Relaxed structures: Ti2Ni2Cu2InAl

One point defect at a time was put into Ti2Ni2Cu2InAl: Ti vacancy (14-fold site); Cu-on-Ti antisite (14-fold site); Ti vacancy (8-fold site). The perfect cell has 32 atoms. Its lattice was held, and the atoms relaxed.

Ti2Ni2Cu2InAl (P-4m2), relaxed in r2SCAN+rVV10:
{"group": "P-4m2", "cell": {"a": 4.224, "c": 6.056}, "sites": [["Al", "1d", 0, 0, 0.5], ["Cu", "2g", 0, 0.5, 0.7314], ["In", "1b", 0.5, 0.5, 0], ["Ni", "2g", 0, 0.5, 0.27], ["Ti", "1a", 0, 0, 0], ["Ti", "1c", 0.5, 0.5, 0.5]]}

A neutral Ti vacancy (14-fold site) in Ti2Ni2Cu2InAl (P-4m2), 32-atom cell, relaxed in r2SCAN:
{"group": "I-4m2", "cell": {"a": 8.474, "c": 12.151}, "sites": [["Al", "2c", 0, 0.5, 0.25], ["Al", "2d", 0, 0.5, 0.75], ["Al", "4e", 0, 0, 0.2505], ["Cu", "8i", 0, 0.2507, 0.868], ["Cu", "8i", 0, 0.2526, 0.3642], ["In", "8g", 0.2429, 0.2429, 0.5], ["Ni", "8i", 0, 0.2499, 0.1337], ["Ni", "8i", 0, 0.2637, 0.641], ["Ti", "2a", 0, 0, 0], ["Ti", "4f", 0, 0.5, 0.5], ["Ti", "8h", 0.2496, 0.2504, 0.75]]}

A neutral Ti vacancy (14-fold site) in Ti2Ni2Cu2InAl (P-4m2), 32-atom cell, relaxed in PBEsol:
{"group": "I-4m2", "cell": {"a": 8.436, "c": 12.095}, "sites": [["Al", "2c", 0, 0.5, 0.25], ["Al", "2d", 0, 0.5, 0.75], ["Al", "4e", 0, 0, 0.249], ["Cu", "8i", 0, 0.2503, 0.3681], ["Cu", "8i", 0, 0.2521, 0.8648], ["In", "8g", 0.2433, 0.2433, 0], ["Ni", "8i", 0, 0.2497, 0.6337], ["Ni", "8i", 0, 0.263, 0.1405], ["Ti", "2b", 0, 0, 0.5], ["Ti", "4f", 0, 0.5, 0], ["Ti", "8h", 0.2497, 0.2503, 0.25]]}

A neutral Ti vacancy (14-fold site) in Ti2Ni2Cu2InAl (P-4m2), 32-atom cell, relaxed in r2SCAN+rVV10:
{"group": "I-4m2", "cell": {"a": 8.447, "c": 12.112}, "sites": [["Al", "2c", 0, 0.5, 0.25], ["Al", "2d", 0, 0.5, 0.75], ["Al", "4e", 0, 0, 0.2494], ["Cu", "8i", 0, 0.2507, 0.3682], ["Cu", "8i", 0, 0.2519, 0.8646], ["In", "8g", 0.2429, 0.2429, 0], ["Ni", "8i", 0, 0.2499, 0.6335], ["Ni", "8i", 0, 0.2632, 0.1406], ["Ti", "2b", 0, 0, 0.5], ["Ti", "4f", 0, 0.5, 0.5001], ["Ti", "8h", 0.2497, 0.2503, 0.25]]}

A neutral Cu-on-Ti antisite (14-fold site) in Ti2Ni2Cu2InAl (P-4m2), 32-atom cell, relaxed in r2SCAN:
{"group": "I-4m2", "cell": {"a": 8.474, "c": 12.151}, "sites": [["Al", "2c", 0, 0.5, 0.25], ["Al", "2d", 0, 0.5, 0.75], ["Al", "4e", 0, 0, 0.2513], ["Cu", "2b", 0, 0, 0.5], ["Cu", "8i", 0, 0.2486, 0.3669], ["Cu", "8i", 0, 0.2501, 0.8661], ["In", "8g", 0.2477, 0.2477, 0.5], ["Ni", "8i", 0, 0.2483, 0.1353], ["Ni", "8i", 0, 0.2594, 0.6383], ["Ti", "2a", 0, 0, 0], ["Ti", "4f", 0, 0.5, 0.5006], ["Ti", "8h", 0.2498, 0.2502, 0.75]]}

A neutral Cu-on-Ti antisite (14-fold site) in Ti2Ni2Cu2InAl (P-4m2), 32-atom cell, relaxed in PBEsol:
{"group": "I-4m2", "cell": {"a": 8.436, "c": 12.095}, "sites": [["Al", "2c", 0, 0.5, 0.25], ["Al", "2d", 0, 0.5, 0.75], ["Al", "4e", 0, 0, 0.2486], ["Cu", "2a", 0, 0, 0], ["Cu", "8i", 0, 0.2484, 0.8674], ["Cu", "8i", 0, 0.2499, 0.3662], ["In", "8g", 0.2482, 0.2482, 0], ["Ni", "8i", 0, 0.2483, 0.6353], ["Ni", "8i", 0, 0.2587, 0.1378], ["Ti", "2b", 0, 0, 0.5], ["Ti", "4f", 0, 0.5, 0.0006], ["Ti", "8h", 0.2499, 0.2501, 0.25]]}

A neutral Cu-on-Ti antisite (14-fold site) in Ti2Ni2Cu2InAl (P-4m2), 32-atom cell, relaxed in r2SCAN+rVV10:
{"group": "I-4m2", "cell": {"a": 8.447, "c": 12.112}, "sites": [["Al", "2c", 0, 0.5, 0.25], ["Al", "2d", 0, 0.5, 0.75], ["Al", "4e", 0, 0, 0.2513], ["Cu", "2b", 0, 0, 0.5], ["Cu", "8i", 0, 0.2482, 0.3672], ["Cu", "8i", 0, 0.2501, 0.8663], ["In", "8g", 0.2477, 0.2477, 0.5], ["Ni", "8i", 0, 0.2484, 0.135], ["Ni", "8i", 0, 0.259, 0.638], ["Ti", "2a", 0, 0, 0], ["Ti", "4f", 0, 0.5, 0.5005], ["Ti", "8h", 0.2499, 0.2501, 0.75]]}

A neutral Ti vacancy (8-fold site) in Ti2Ni2Cu2InAl (P-4m2), 32-atom cell, relaxed in r2SCAN:
{"group": "I-4m2", "cell": {"a": 8.474, "c": 12.151}, "sites": [["Al", "8h", 0.2453, 0.2547, 0.75], ["Cu", "8i", 0, 0.2438, 0.6339], ["Cu", "8i", 0, 0.3384, 0.1746], ["In", "2a", 0, 0, 0], ["In", "2b", 0, 0, 0.5], ["In", "4f", 0, 0.5, 0.5054], ["Ni", "8i", 0, 0.2429, 0.3701], ["Ni", "8i", 0, 0.2505, 0.8664], ["Ti", "2d", 0, 0.5, 0.75], ["Ti", "4e", 0, 0, 0.2381], ["Ti", "8g", 0.2413, 0.2413, 0]]}

A neutral Ti vacancy (8-fold site) in Ti2Ni2Cu2InAl (P-4m2), 32-atom cell, relaxed in PBEsol:
{"group": "I-4m2", "cell": {"a": 8.436, "c": 12.095}, "sites": [["Al", "8h", 0.2454, 0.2546, 0.75], ["Cu", "8i", 0, 0.2436, 0.6336], ["Cu", "8i", 0, 0.3373, 0.1739], ["In", "2a", 0, 0, 0], ["In", "2b", 0, 0, 0.5], ["In", "4f", 0, 0.5, 0.5056], ["Ni", "8i", 0, 0.2429, 0.3702], ["Ni", "8i", 0, 0.2509, 0.8662], ["Ti", "2d", 0, 0.5, 0.75], ["Ti", "4e", 0, 0, 0.238], ["Ti", "8g", 0.2411, 0.2411, 0]]}

A neutral Ti vacancy (8-fold site) in Ti2Ni2Cu2InAl (P-4m2), 32-atom cell, relaxed in r2SCAN+rVV10:
{"group": "I-4m2", "cell": {"a": 8.447, "c": 12.112}, "sites": [["Al", "8h", 0.2454, 0.2546, 0.75], ["Cu", "8i", 0, 0.2438, 0.6336], ["Cu", "8i", 0, 0.3381, 0.1744], ["In", "2a", 0, 0, 0], ["In", "2b", 0, 0, 0.5], ["In", "4f", 0, 0.5, 0.5054], ["Ni", "8i", 0, 0.243, 0.3702], ["Ni", "8i", 0, 0.2507, 0.8664], ["Ti", "2d", 0, 0.5, 0.75], ["Ti", "4e", 0, 0, 0.2381], ["Ti", "8g", 0.2412, 0.2412, 0]]}
